Relaxed structures: YB6

In YB6, one Y atom in 4 was replaced by Pd, Ir or Pt. All runs used one cell of 28 atoms, in which the atoms and the lattice relaxed.

Pd substituting for Y in YB6 (Pm-3m), 1 in 4, relaxed in PBEsol (VASP):
28
Lattice="4.12 4.1735 4.1742 -4.12 4.0649 -4.0656 -4.12 -4.0649 4.0656" pbc="T T T"
B -2.062 4.865 -1.991
B -6.16 2.005 -0.805
B -2.084 2.005 -0.805
B -2.042 6.098 -0.74
Y -4.122 3.78 -0.08
Pd -0.002 1.364 0.034
Y -0.002 4.403 0.116
B -6.157 2.059 0.855
B -2.087 2.059 0.855
B -2.045 6.144 0.901
B -6.201 -0.844 2.007
B -2.044 -0.844 2.007
B -2.062 0.8 2.075
B -4.943 2.041 2.11
B -3.301 2.041 2.11
B -0.832 2.05 2.103
B 0.827 2.05 2.103
B -2.073 3.277 2.111
B -2.059 4.919 2.147
B 2.055 4.919 2.147
B -0.822 6.158 2.11
B 0.818 6.158 2.11
B -2.082 2.033 3.325
Y -0.002 3.828 4.119
B -2.079 2.079 4.966
B -2.051 -0.788 6.176
B -0.833 2.104 6.191
B 0.829 2.104 6.191

Ir substituting for Y in YB6 (Pm-3m), 1 in 4, relaxed in PBEsol (VASP):
{"group": "I4mm", "cell": {"a": 8.179, "c": 8.269}, "sites": [["B", "8c", 0.2367, 0.2367, 0.1092], ["B", "8c", 0.2376, 0.2376, 0.9106], ["B", "16e", 0.0995, 0.2516, 0.743], ["B", "16e", 0.1006, 0.2497, 0.2717], ["Ir", "2a", 0, 0, 0.8218], ["Y", "2a", 0, 0, 0.4736], ["Y", "4b", 0, 0.5, 0.0382]]}

Ir substituting for Y in YB6 (Pm-3m), 1 in 4, relaxed in r2SCAN (VASP):
{"group": "I4mm", "cell": {"a": 8.224, "c": 8.284}, "sites": [["B", "8c", 0.2406, 0.2406, 0.109], ["B", "8c", 0.2426, 0.2426, 0.9103], ["B", "16e", 0.0996, 0.2516, 0.7481], ["B", "16e", 0.1002, 0.2484, 0.267], ["Ir", "2a", 0, 0, 0.8217], ["Y", "2a", 0, 0, 0.4742], ["Y", "4b", 0, 0.5, 0.0372]]}

Pt substituting for Y in YB6 (Pm-3m), 1 in 4, relaxed in PBEsol (VASP):
28
Lattice="4.1471 4.1507 4.1302 -4.1062 4.1098 -4.1302 -4.1471 -4.1507 4.1302" pbc="T T T"
B -4.999 2.04 -2.064
B -3.354 2.031 -2.036
B -2.114 3.287 -2.036
B -2.094 4.954 -2.036
B -2.095 2.024 -0.817
Pt -6.735 -0.031 0.003
Y -3.779 0.003 0.003
Y -0.344 4.083 0.003
B -2.095 2.024 0.822
B -3.374 -2.051 2.042
B -2.115 -0.83 2.038
B -2.098 0.81 2.039
B -3.354 2.031 2.041
B -2.114 3.287 2.042
B -2.094 4.954 2.041
B -4.999 2.04 2.069
B -0.872 2.051 2.062
B 0.773 2.1 2.093
B 2.032 3.321 2.097
B 2.049 4.961 2.096
B -2.137 -2.049 3.3
B -2.115 2.03 3.299
B 2.033 2.105 3.313
Y -0.365 -0.023 4.133
B -2.137 -2.049 4.966
B -2.115 2.03 4.967
B 2.033 2.105 4.953
B -0.872 2.051 6.203

Pt substituting for Y in YB6 (Pm-3m), 1 in 4, relaxed in r2SCAN (VASP):
28
Lattice="4.1469 4.1612 4.1432 -4.1117 4.1258 -4.1432 -4.1469 -4.1612 4.1432" pbc="T T T"
B -5.005 2.048 -2.067
B -3.356 2.037 -2.041
B -2.12 3.297 -2.04
B -2.103 4.972 -2.041
B -2.095 2.03 -0.82
Pt -6.767 -0.032 0.003
Y -3.811 0.003 0.003
Y -0.315 4.095 0.003
B -2.095 2.03 0.825
B -3.374 -2.056 2.047
B -2.112 -0.831 2.044
B -2.098 0.814 2.045
B -3.356 2.037 2.047
B -2.12 3.297 2.045
B -2.103 4.972 2.047
B -5.005 2.048 2.073
B -0.877 2.061 2.072
B 0.773 2.105 2.101
B 2.035 3.33 2.104
B 2.049 4.976 2.104
B -2.141 -2.053 3.309
B -2.122 2.037 3.308
B 2.036 2.112 3.323
Y -0.327 -0.009 4.146
B -2.141 -2.053 4.983
B -2.122 2.037 4.984
B 2.036 2.112 4.969
B -0.877 2.061 6.22

Pt substituting for Y in YB6 (Pm-3m), 1 in 4, relaxed in mBEEF (VASP):
28
Lattice="4.141 4.1514 4.1407 -4.1198 4.1301 -4.1407 -4.141 -4.1514 4.1407" pbc="T T T"
B -3.358 2.043 -2.053
B -2.121 3.297 -2.045
B -2.11 4.973 -2.045
B -2.11 2.035 -0.821
Pt -6.708 -0.013 0.003
Y -3.797 0.001 0.003
Y -0.366 4.108 0.003
B -2.11 2.035 0.827
B -2.114 -0.83 2.041
B -2.105 0.818 2.042
B -2.11 4.973 2.05
B -5.022 -2.092 2.085
B -3.369 -2.056 2.059
B -3.358 2.043 2.058
B -5.012 2.06 2.083
B -0.881 2.059 2.061
B 0.772 2.095 2.087
B -2.121 3.297 2.05
B 2.027 3.321 2.105
B 2.036 4.97 2.104
B -0.871 6.212 2.063
B -2.126 -2.049 3.306
B -2.115 2.041 3.305
B 2.021 2.103 3.319
Y -0.365 -0.007 4.143
B -2.126 -2.049 4.981
B -2.115 2.041 4.981
B 2.021 2.103 4.968
